Relaxed structures: Co2AgCu2Al5

Films of Co2AgCu2Al5 with (010) faces were cut to different thicknesses. Each has the bulk's composition, and bare surfaces. Indices refer to the conventional cell of the ordered crystal (Cm). The in-plane lattice was held at the bulk's, and all atoms relaxed.

Co2AgCu2Al5 (Cm), relaxed in PBEsol:
{"group": "Cm", "cell": {"a": 12.053, "b": 4.011, "c": 6.661, "beta": 122.06}, "sites": [["Ag", "2a", 0.2618, 0, 0.2874], ["Al", "2a", 0.0137, 0.5, 0.5448], ["Al", "2a", 0.1041, 0.5, 0.2203], ["Al", "2a", 0.1562, 0, 0.8441], ["Al", "2a", 0.3564, 0.5, 0.1288], ["Al", "2a", 0.3713, 0, 0.7885], ["Co", "2a", 0.0006, 0, 0.985], ["Co", "2a", 0.2399, 0.5, 0.707], ["Cu", "2a", 0.0994, 0, 0.4359], ["Cu", "2a", 0.3967, 0.5, 0.5581]]}

The (010) surface of Co2AgCu2Al5 (Cm), 4.0 Å film, relaxed in r2SCAN:
20
Lattice="10.2423 0.0104 0 -0.1691 6.6721 0 0 0 15.0057" pbc="T T F"
Ag 2.41 3.573 5.921
Al 10.075 3.198 6.305
Cu 6.123 1.055 6.465
Al 6.517 5.263 6.486
Cu 4.092 5.699 6.481
Al 1.227 5.855 6.493
Al 8.611 0.817 6.692
Co 7.65 3.143 6.672
Co 5.091 3.349 6.802
Al 3.693 1.467 7
Al 8.73 4.808 8.006
Co 0.054 0.008 8.204
Al 3.405 4.147 8.313
Co 2.444 6.473 8.334
Al 1.48 1.921 8.52
Cu 9.298 2.369 8.524
Al 6.433 2.524 8.513
Cu 0.917 4.386 8.541
Al 4.869 6.528 8.701
Ag 7.615 0.242 9.085

The (010) surface of Co2AgCu2Al5 (Cm), 4.0 Å film, relaxed in PBEsol:
20
Lattice="10.2203 0.0028 0 -0.1737 6.657 0 0 0 15.0057" pbc="T T F"
Ag 2.398 3.585 5.962
Al 10.036 3.227 6.283
Cu 6.118 1.042 6.482
Al 6.514 5.231 6.475
Cu 4.098 5.669 6.495
Al 1.19 5.876 6.469
Al 8.617 0.793 6.667
Co 7.636 3.113 6.69
Co 5.071 3.325 6.784
Al 3.664 1.438 6.927
Al 8.687 4.768 8.079
Co -0.126 6.652 8.222
Al 3.42 4.12 8.339
Co 2.439 6.44 8.315
Al 1.491 1.901 8.53
Cu 9.295 2.342 8.511
Al 6.387 2.549 8.537
Cu 0.921 4.37 8.524
Al 4.839 6.554 8.722
Ag 7.595 0.258 9.043

The (010) surface of Co2AgCu2Al5 (Cm), 6.0 Å film, relaxed in r2SCAN:
30
Lattice="10.2423 0.0104 0 -0.1691 6.6721 0 0 0 17.0114" pbc="T T F"
Ag 2.311 3.608 6.332
Al 9.88 3.668 6.345
Al 6.571 5.14 6.418
Al 9.015 0.928 6.461
Cu 6.16 1 6.454
Cu 4.08 5.594 6.474
Co 5.056 3.264 6.556
Al 1.14 6.077 6.626
Co 7.645 3.032 6.656
Al 3.649 1.363 6.793
Ag 7.609 0.204 8.506
Al 1.428 1.819 8.506
Cu 9.292 2.299 8.506
Al 6.205 2.737 8.506
Al 3.824 4.024 8.506
Cu 0.892 4.327 8.506
Al 8.454 4.543 8.506
Co 2.574 6.484 8.506
Al 4.967 6.552 8.506
Co 10.032 6.588 8.506
Al 3.649 1.363 10.219
Co 7.645 3.032 10.355
Al 1.14 6.077 10.385
Co 5.056 3.264 10.455
Cu 4.08 5.594 10.537
Al 9.015 0.928 10.55
Cu 6.16 1 10.558
Al 6.571 5.14 10.593
Ag 2.311 3.608 10.68
Al 9.88 3.668 10.666

The (010) surface of Co2AgCu2Al5 (Cm), 6.0 Å film, relaxed in PBEsol:
30
Lattice="10.2203 0.0028 0 -0.1737 6.657 0 0 0 17.0114" pbc="T T F"
Ag 2.301 3.593 6.337
Al 9.87 3.637 6.337
Al 6.558 5.128 6.414
Al 9.005 0.898 6.461
Cu 6.139 1 6.452
Cu 4.053 5.576 6.47
Co 5.036 3.26 6.56
Al 1.146 6.068 6.616
Co 7.628 3.012 6.665
Al 3.634 1.359 6.786
Ag 7.589 0.217 8.506
Al 1.421 1.827 8.506
Cu 9.26 2.289 8.506
Al 6.185 2.729 8.506
Al 3.787 4.013 8.506
Cu 0.898 4.328 8.506
Al 8.445 4.542 8.506
Co 2.566 6.468 8.506
Al 4.953 6.517 8.506
Co 10.007 6.567 8.506
Al 3.634 1.359 10.226
Co 7.628 3.012 10.347
Al 1.146 6.068 10.395
Co 5.036 3.26 10.452
Cu 4.053 5.576 10.542
Al 9.005 0.898 10.551
Cu 6.139 1 10.559
Al 6.558 5.128 10.597
Ag 2.301 3.593 10.675
Al 9.87 3.637 10.675

The (010) surface of Co2AgCu2Al5 (Cm), 8.0 Å film, relaxed in r2SCAN:
40
Lattice="10.2423 0.0104 0 -0.1691 6.6721 0 0 0 19.0171" pbc="T T F"
Al 9.86 3.636 6.387
Ag 2.345 3.651 6.35
Al 8.918 0.919 6.483
Cu 6.206 0.995 6.475
Al 6.61 5.169 6.489
Cu 4.143 5.602 6.458
Al 1.081 6.064 6.527
Co 5.15 3.246 6.611
Al 3.649 1.387 6.668
Co 7.614 3.03 6.711
Al 1.389 1.814 8.336
Co 2.541 6.491 8.383
Co 10.009 6.586 8.412
Al 5.056 0.088 8.487
Al 3.968 4.068 8.457
Cu 0.879 4.362 8.456
Ag 7.564 0.159 8.613
Cu 9.174 2.243 8.584
Al 8.498 4.554 8.581
Al 6.318 2.772 8.664
Al 3.461 1.213 10.436
Ag 2.358 3.489 10.404
Cu 3.969 5.574 10.433
Al 1.113 6.102 10.353
Al 10.093 3.429 10.53
Al 9.174 0.737 10.56
Cu 6.085 1.031 10.561
Co 4.973 3.245 10.605
Co 7.747 3.16 10.634
Al 6.426 5.156 10.682
Al 8.685 4.729 12.349
Co 2.409 6.361 12.306
Co -0.056 6.577 12.407
Al 1.574 1.828 12.528
Al 6.287 2.733 12.49
Al 3.712 4.25 12.534
Cu 1 4.326 12.542
Al 4.823 0.295 12.63
Cu 9.349 2.271 12.559
Ag 7.551 0.321 12.667

The (010) surface of Co2AgCu2Al5 (Cm), 8.0 Å film, relaxed in PBEsol:
40
Lattice="10.2203 0.0028 0 -0.1737 6.657 0 0 0 19.0171" pbc="T T F"
Ag 2.33 3.633 6.352
Al 9.848 3.615 6.384
Al 8.91 0.899 6.475
Cu 6.182 0.996 6.471
Al 6.59 5.156 6.487
Cu 4.108 5.581 6.46
Al 1.098 6.056 6.524
Co 5.131 3.24 6.612
Al 3.638 1.383 6.68
Co 7.596 3.013 6.714
Al 1.386 1.825 8.346
Co 2.532 6.478 8.399
Co 9.986 6.568 8.411
Al 5.053 0.054 8.492
Al 3.927 4.041 8.461
Cu 0.895 4.364 8.462
Ag 7.545 0.156 8.592
Cu 9.14 2.229 8.579
Al 8.492 4.55 8.59
Al 6.298 2.765 8.661
Al 3.469 1.22 10.427
Ag 2.348 3.483 10.425
Cu 3.943 5.556 10.438
Al 1.101 6.092 10.356
Al 10.076 3.384 10.525
Al 9.124 0.713 10.556
Cu 6.092 1.037 10.556
Co 4.962 3.238 10.606
Co 7.729 3.151 10.618
Al 6.41 5.155 10.671
Al 8.662 4.713 12.337
Co 2.399 6.34 12.303
Co -0.066 6.568 12.405
Al 1.567 1.826 12.53
Al 6.295 2.729 12.493
Al 3.713 4.226 12.542
Cu 0.985 4.323 12.546
Al 4.824 0.285 12.633
Cu 9.305 2.253 12.557
Ag 7.527 0.305 12.665
